Zr2InN (Cmcm)

The starting structure is a calculated one from the Alexandria database (agm002224435).

Structure relaxed by r2SCAN in our DFT code. Also run on that structure: the hybrid HSE06 (our DFT code). Relaxed separately: PBEsol (our DFT code) and the machine-learned potential PET-OMAD-S.

Computing times, on virtual CPUs of a shared AMD EPYC server
Method | k-points | One run
r2SCAN (our DFT code) | 11×8×11 | 1.8 min on 1 CPU
r2SCAN (VASP) | 11×8×11 | not given
PBEsol (our DFT code) | 11×8×11 | 72 s on 1 CPU
r2SCAN+SOC (our DFT code) | 11×8×11 | 78 s on 4 CPUs
TASK (VASP) | 11×8×11 | not given
HSE06 (our DFT code) | 10×8×10 | 48 s on 16 CPUs
HSEsol (our DFT code) | 10×8×10 | 43 s on 16 CPUs
PET-OMAD-S | n/a | under 1 s on 1 CPU
One run is the wall time to compute the 8-atom cell from scratch, at fixed geometry with those k-points, plus any analysis of its bands, orbitals and charges, which differs between methods.

HSE06 tends to make a metal's bands too wide and its moments too large, so a GGA is often nearer to measurement. The density of states is a broadened average over interpolated bands, and can be 20% or more from the value at the Fermi level itself.

Formation energy (eV/atom): r2SCAN gives −1.151, PBEsol gives −1.149, PET-OMAD-S gives −1.211
Volume per atom (Å³): r2SCAN gives 17.23, PBEsol gives 16.78, PET-OMAD-S gives 16.77
Bulk modulus (GPa): PBEsol gives 137, PET-OMAD-S gives 128
Density of states at E_F (states/eV per atom): r2SCAN gives 0.53, HSE06 gives 0.44, PBEsol gives 0.53
Shear modulus (GPa): PBEsol gives 70, PET-OMAD-S gives 69
Debye temperature from elasticity (K): PBEsol gives 391, PET-OMAD-S gives 388

It has no band gap in r2SCAN, and the states at the Fermi level are mainly Zr d. It has none in HSE06 or HSEsol either.

At 0 K, PBEsol finds no imaginary vibration at the zone centre.

The crystal is orthorhombic (Cmcm). Its primitive cell in JSON:
{"lattice_angstrom": [[3.2629, 0.0, 0.0], [0.0, 0.0, 4.6398], [1.6315, -9.1065, 0.0]], "species": ["N", "N", "Zr", "Zr", "Zr", "Zr", "In", "In"], "fractional": [[0.7031, 0.75, 0.5939], [0.2969, 0.25, 0.4061], [0.1166, 0.75, 0.7669], [0.8834, 0.25, 0.2331], [0.2877, 0.75, 0.4245], [0.7123, 0.25, 0.5755], [0.4537, 0.75, 0.0925], [0.5463, 0.25, 0.9075]]}